Relaxed structures: Ba2Zn2O2SeTe

In Ba2Zn2O2SeTe, every Zn atom was replaced by Mg, Ca or Cd. Each began in the structure of Ba2Zn2O2SeTe, and the atoms and the lattice relaxed within its symmetry.

Ba2Mg2O2SeTe (P3m1), relaxed in PBEsol:
{"group": "P3m1", "cell": {"a": 4.282, "c": 12.609}, "sites": [["Ba", "1a", 0, 0, 0.0026], ["Ba", "1b", "1/3", "2/3", 0.4837], ["Mg", "1c", "2/3", "1/3", 0.2727], ["Mg", "1c", "2/3", "1/3", 0.7919], ["O", "1c", "2/3", "1/3", 0.4234], ["O", "1c", "2/3", "1/3", 0.943], ["Se", "1b", "1/3", "2/3", 0.1983], ["Te", "1a", 0, 0, 0.6952]]}

Ba2Mg2O2SeTe (P3m1), relaxed in r2SCAN+D3(BJ):
{"group": "P3m1", "cell": {"a": 4.299, "c": 12.665}, "sites": [["Ba", "1a", 0, 0, 0.0027], ["Ba", "1b", "1/3", "2/3", 0.4841], ["Mg", "1c", "2/3", "1/3", 0.2726], ["Mg", "1c", "2/3", "1/3", 0.7917], ["O", "1c", "2/3", "1/3", 0.4218], ["O", "1c", "2/3", "1/3", 0.9412], ["Se", "1b", "1/3", "2/3", 0.1997], ["Te", "1a", 0, 0, 0.697]]}

Ba2Ca2O2SeTe (P3m1), relaxed in PBEsol:
{"group": "P3m1", "cell": {"a": 4.391, "c": 13.504}, "sites": [["Ba", "1a", 0, 0, 0.0124], ["Ba", "1b", "1/3", "2/3", 0.4927], ["Ca", "1c", "2/3", "1/3", 0.2736], ["Ca", "1c", "2/3", "1/3", 0.792], ["O", "1c", "2/3", "1/3", 0.4296], ["O", "1c", "2/3", "1/3", 0.9489], ["Se", "1b", "1/3", "2/3", 0.1837], ["Te", "1a", 0, 0, 0.6778]]}

Ba2Ca2O2SeTe (P3m1), relaxed in r2SCAN+D3(BJ):
{"group": "P3m1", "cell": {"a": 4.439, "c": 13.509}, "sites": [["Ba", "1a", 0, 0, 0.0118], ["Ba", "1b", "1/3", "2/3", 0.4917], ["Ca", "1c", "2/3", "1/3", 0.2729], ["Ca", "1c", "2/3", "1/3", 0.7916], ["O", "1c", "2/3", "1/3", 0.4292], ["O", "1c", "2/3", "1/3", 0.9489], ["Se", "1b", "1/3", "2/3", 0.1853], ["Te", "1a", 0, 0, 0.6794]]}

Ba2Cd2O2SeTe (P3m1), relaxed in PBEsol (doubtful: two programs disagree under PBEsol):
{"group": "P3m1", "cell": {"a": 4.338, "c": 12.731}, "sites": [["Ba", "1a", 0, 0, 0.0007], ["Ba", "1b", "1/3", "2/3", 0.4814], ["Cd", "1c", "2/3", "1/3", 0.2675], ["Cd", "1c", "2/3", "1/3", 0.7873], ["O", "1c", "2/3", "1/3", 0.4341], ["O", "1c", "2/3", "1/3", 0.9539], ["Se", "1b", "1/3", "2/3", 0.1936], ["Te", "1a", 0, 0, 0.6923]]}

Ba2Cd2O2SeTe (P3m1), relaxed in r2SCAN+D3(BJ):
{"group": "P3m1", "cell": {"a": 4.366, "c": 12.816}, "sites": [["Ba", "1a", 0, 0, 0.0014], ["Ba", "1b", "1/3", "2/3", 0.482], ["Cd", "1c", "2/3", "1/3", 0.2674], ["Cd", "1c", "2/3", "1/3", 0.7875], ["O", "1c", "2/3", "1/3", 0.433], ["O", "1c", "2/3", "1/3", 0.953], ["Se", "1b", "1/3", "2/3", 0.1938], ["Te", "1a", 0, 0, 0.6926]]}

Ba2Cd2O2SeTe (P3m1), held on the lattice of Ba2Zn2O2SeTe, relaxed in r2SCAN:
{"group": "P3m1", "cell": {"a": 4.249, "c": 12.514}, "sites": [["Ba", "1a", 0, 0, 0.0036], ["Ba", "1b", "1/3", "2/3", 0.484], ["Cd", "1c", "2/3", "1/3", 0.2665], ["Cd", "1c", "2/3", "1/3", 0.7873], ["O", "1c", "2/3", "1/3", 0.4345], ["O", "1c", "2/3", "1/3", 0.955], ["Se", "1b", "1/3", "2/3", 0.1909], ["Te", "1a", 0, 0, 0.689]]}

Ba2Cd2O2SeTe (P3m1), held on the lattice of Ba2Zn2O2SeTe, relaxed in PBEsol:
{"group": "P3m1", "cell": {"a": 4.209, "c": 12.34}, "sites": [["Ba", "1a", 0, 0, 0.0035], ["Ba", "1b", "1/3", "2/3", 0.4838], ["Cd", "1c", "2/3", "1/3", 0.2663], ["Cd", "1c", "2/3", "1/3", 0.7871], ["O", "1c", "2/3", "1/3", 0.4361], ["O", "1c", "2/3", "1/3", 0.9565], ["Se", "1b", "1/3", "2/3", 0.1897], ["Te", "1a", 0, 0, 0.6877]]}

Ba2Cd2O2SeTe (P3m1), held on the lattice of Ba2Zn2O2SeTe, relaxed in r2SCAN+D3(BJ):
{"group": "P3m1", "cell": {"a": 4.229, "c": 12.424}, "sites": [["Ba", "1a", 0, 0, 0.0038], ["Ba", "1b", "1/3", "2/3", 0.4841], ["Cd", "1c", "2/3", "1/3", 0.2662], ["Cd", "1c", "2/3", "1/3", 0.7873], ["O", "1c", "2/3", "1/3", 0.435], ["O", "1c", "2/3", "1/3", 0.9557], ["Se", "1b", "1/3", "2/3", 0.1903], ["Te", "1a", 0, 0, 0.6884]]}
